Relaxed structures: Ba2Au4AgGa3

In Ba2Au4AgGa3, one Ga atom in 12 (4-fold site) was replaced by Li, Al or Ge. All runs used one cell of 40 atoms, in which the atoms and the lattice relaxed.

Ba2Au4AgGa3 (P-4m2), relaxed in r2SCAN:
{"group": "P-4m2", "cell": {"a": 4.711, "c": 10.503}, "sites": [["Ag", "1a", 0, 0, 0], ["Au", "1c", 0.5, 0.5, 0.5], ["Au", "1d", 0, 0, 0.5], ["Au", "2g", 0, 0.5, 0.8622], ["Ba", "2g", 0, 0.5, 0.2492], ["Ga", "1b", 0.5, 0.5, 0], ["Ga", "2g", 0, 0.5, 0.613]]}

Ba2Au4AgGa3 (P-4m2), relaxed in PBEsol:
{"group": "P-4m2", "cell": {"a": 4.57, "c": 10.761}, "sites": [["Ag", "1a", 0, 0, 0], ["Au", "1c", 0.5, 0.5, 0.5], ["Au", "1d", 0, 0, 0.5], ["Au", "2g", 0, 0.5, 0.8604], ["Ba", "2g", 0, 0.5, 0.2483], ["Ga", "1b", 0.5, 0.5, 0], ["Ga", "2g", 0, 0.5, 0.6187]]}

Ba2Au4AgGa3 (P-4m2), relaxed in HSE06:
{"group": "P-4m2", "cell": {"a": 4.732, "c": 10.562}, "sites": [["Ag", "1a", 0, 0, 0], ["Au", "1c", 0.5, 0.5, 0.5], ["Au", "1d", 0, 0, 0.5], ["Au", "2g", 0, 0.5, 0.8602], ["Ba", "2g", 0, 0.5, 0.2492], ["Ga", "1b", 0.5, 0.5, 0], ["Ga", "2g", 0, 0.5, 0.6116]]}

Li substituting for Ga (4-fold site) in Ba2Au4AgGa3 (P-4m2), 1 in 12, relaxed in r2SCAN:
{"group": "I-4m2", "cell": {"a": 9.418, "c": 21.106}, "sites": [["Ag", "8g", 0.2426, 0.2426, 0], ["Au", "2c", 0, 0.5, 0.25], ["Au", "2d", 0, 0.5, 0.75], ["Au", "4e", 0, 0, 0.2506], ["Au", "8h", 0.248, 0.252, 0.75], ["Au", "8i", 0, 0.2507, 0.5666], ["Au", "8i", 0, 0.2653, 0.0733], ["Ba", "8i", 0, 0.2457, 0.3757], ["Ba", "8i", 0, 0.2491, 0.8743], ["Ga", "2b", 0, 0, 0.5], ["Ga", "4f", 0, 0.5, 0.5022], ["Ga", "8i", 0, 0.2497, 0.1959], ["Ga", "8i", 0, 0.2507, 0.692], ["Li", "2a", 0, 0, 0]]}

Li substituting for Ga (4-fold site) in Ba2Au4AgGa3 (P-4m2), 1 in 12, relaxed in PBEsol:
{"group": "I-4m2", "cell": {"a": 9.13, "c": 21.624}, "sites": [["Ag", "8g", 0.2432, 0.2432, 0], ["Au", "2c", 0, 0.5, 0.25], ["Au", "2d", 0, 0.5, 0.75], ["Au", "4e", 0, 0, 0.251], ["Au", "8h", 0.2477, 0.2523, 0.75], ["Au", "8i", 0, 0.2503, 0.5679], ["Au", "8i", 0, 0.2651, 0.0736], ["Ba", "8i", 0, 0.2455, 0.3758], ["Ba", "8i", 0, 0.2483, 0.8749], ["Ga", "2b", 0, 0, 0.5], ["Ga", "4f", 0, 0.5, 0.5024], ["Ga", "8i", 0, 0.2496, 0.1927], ["Ga", "8i", 0, 0.2514, 0.6892], ["Li", "2a", 0, 0, 0]]}

Li substituting for Ga (4-fold site) in Ba2Au4AgGa3 (P-4m2), 1 in 12, relaxed in HSE06:
{"group": "I-4m2", "cell": {"a": 9.474, "c": 21.195}, "sites": [["Ag", "8g", 0.2437, 0.2437, 0], ["Au", "2c", 0, 0.5, 0.25], ["Au", "2d", 0, 0.5, 0.75], ["Au", "4e", 0, 0, 0.2499], ["Au", "8h", 0.2484, 0.2516, 0.75], ["Au", "8i", 0, 0.2509, 0.568], ["Au", "8i", 0, 0.2673, 0.0736], ["Ba", "8i", 0, 0.2454, 0.3757], ["Ba", "8i", 0, 0.2497, 0.8742], ["Ga", "2b", 0, 0, 0.5], ["Ga", "4f", 0, 0.5, 0.5026], ["Ga", "8i", 0, 0.25, 0.1961], ["Ga", "8i", 0, 0.2502, 0.6929], ["Li", "2a", 0, 0, 0]]}

Al substituting for Ga (4-fold site) in Ba2Au4AgGa3 (P-4m2), 1 in 12, relaxed in r2SCAN:
{"group": "I-4m2", "cell": {"a": 9.408, "c": 21.069}, "sites": [["Ag", "8g", 0.2491, 0.2491, 0], ["Al", "2a", 0, 0, 0], ["Au", "2c", 0, 0.5, 0.25], ["Au", "2d", 0, 0.5, 0.75], ["Au", "4e", 0, 0, 0.2504], ["Au", "8h", 0.2495, 0.2505, 0.25], ["Au", "8i", 0, 0.2422, 0.0687], ["Au", "8i", 0, 0.2496, 0.5685], ["Ba", "8i", 0, 0.2506, 0.3756], ["Ba", "8i", 0, 0.2527, 0.8743], ["Ga", "2b", 0, 0, 0.5], ["Ga", "4f", 0, 0.5, 0.0006], ["Ga", "8i", 0, 0.2495, 0.6933], ["Ga", "8i", 0, 0.2497, 0.1932]]}

Al substituting for Ga (4-fold site) in Ba2Au4AgGa3 (P-4m2), 1 in 12, relaxed in PBEsol:
{"group": "I-4m2", "cell": {"a": 9.138, "c": 21.538}, "sites": [["Ag", "8g", 0.249, 0.249, 0], ["Al", "2a", 0, 0, 0], ["Au", "2c", 0, 0.5, 0.25], ["Au", "2d", 0, 0.5, 0.75], ["Au", "4e", 0, 0, 0.2502], ["Au", "8h", 0.2497, 0.2503, 0.25], ["Au", "8i", 0, 0.244, 0.0697], ["Au", "8i", 0, 0.2497, 0.5694], ["Ba", "8i", 0, 0.2503, 0.3761], ["Ba", "8i", 0, 0.2525, 0.8749], ["Ga", "2b", 0, 0, 0.5], ["Ga", "4f", 0, 0.5, 0.0006], ["Ga", "8i", 0, 0.2494, 0.6906], ["Ga", "8i", 0, 0.2497, 0.1905]]}

Al substituting for Ga (4-fold site) in Ba2Au4AgGa3 (P-4m2), 1 in 12, relaxed in HSE06:
{"group": "I-4m2", "cell": {"a": 9.442, "c": 21.214}, "sites": [["Ag", "8g", 0.2494, 0.2494, 0], ["Al", "2a", 0, 0, 0], ["Au", "2c", 0, 0.5, 0.25], ["Au", "2d", 0, 0.5, 0.75], ["Au", "4e", 0, 0, 0.2503], ["Au", "8h", 0.2495, 0.2505, 0.25], ["Au", "8i", 0, 0.242, 0.0693], ["Au", "8i", 0, 0.2494, 0.5696], ["Ba", "8i", 0, 0.2507, 0.3755], ["Ba", "8i", 0, 0.2523, 0.8745], ["Ga", "2b", 0, 0, 0.5], ["Ga", "4f", 0, 0.5, 0.0005], ["Ga", "8i", 0, 0.2496, 0.6939], ["Ga", "8i", 0, 0.2497, 0.1935]]}

Ge substituting for Ga (4-fold site) in Ba2Au4AgGa3 (P-4m2), 1 in 12, relaxed in r2SCAN:
{"group": "I-4m2", "cell": {"a": 9.496, "c": 20.655}, "sites": [["Ag", "8g", 0.2473, 0.2473, 0.5], ["Au", "2c", 0, 0.5, 0.25], ["Au", "2d", 0, 0.5, 0.75], ["Au", "4e", 0, 0, 0.249], ["Au", "8h", 0.2488, 0.2512, 0.25], ["Au", "8i", 0, 0.25, 0.0662], ["Au", "8i", 0, 0.2504, 0.5691], ["Ba", "8i", 0, 0.2481, 0.8773], ["Ba", "8i", 0, 0.2511, 0.3754], ["Ga", "2b", 0, 0, 0.5], ["Ga", "4f", 0, 0.5, 0.001], ["Ga", "8i", 0, 0.2504, 0.6948], ["Ga", "8i", 0, 0.2505, 0.1924], ["Ge", "2a", 0, 0, 0]]}

Ge substituting for Ga (4-fold site) in Ba2Au4AgGa3 (P-4m2), 1 in 12, relaxed in PBEsol:
{"group": "I-4m2", "cell": {"a": 9.347, "c": 20.644}, "sites": [["Ag", "8g", 0.2474, 0.2474, 0.5], ["Au", "2c", 0, 0.5, 0.25], ["Au", "2d", 0, 0.5, 0.75], ["Au", "4e", 0, 0, 0.2489], ["Au", "8h", 0.2488, 0.2512, 0.25], ["Au", "8i", 0, 0.2488, 0.0663], ["Au", "8i", 0, 0.2505, 0.5692], ["Ba", "8i", 0, 0.2488, 0.877], ["Ba", "8i", 0, 0.2511, 0.3755], ["Ga", "2b", 0, 0, 0.5], ["Ga", "4f", 0, 0.5, 0.0009], ["Ga", "8i", 0, 0.2502, 0.6936], ["Ga", "8i", 0, 0.2507, 0.1912], ["Ge", "2a", 0, 0, 0]]}

Ge substituting for Ga (4-fold site) in Ba2Au4AgGa3 (P-4m2), 1 in 12, relaxed in HSE06:
{"group": "I-4m2", "cell": {"a": 9.551, "c": 20.694}, "sites": [["Ag", "8g", 0.2469, 0.2469, 0.5], ["Au", "2c", 0, 0.5, 0.25], ["Au", "2d", 0, 0.5, 0.75], ["Au", "4e", 0, 0, 0.249], ["Au", "8h", 0.2484, 0.2516, 0.25], ["Au", "8i", 0, 0.2484, 0.0661], ["Au", "8i", 0, 0.2505, 0.5699], ["Ba", "8i", 0, 0.2473, 0.8776], ["Ba", "8i", 0, 0.2515, 0.3754], ["Ga", "2b", 0, 0, 0.5], ["Ga", "4f", 0, 0.5, 0.0014], ["Ga", "8i", 0, 0.2505, 0.1926], ["Ga", "8i", 0, 0.2505, 0.6956], ["Ge", "2a", 0, 0, 0]]}
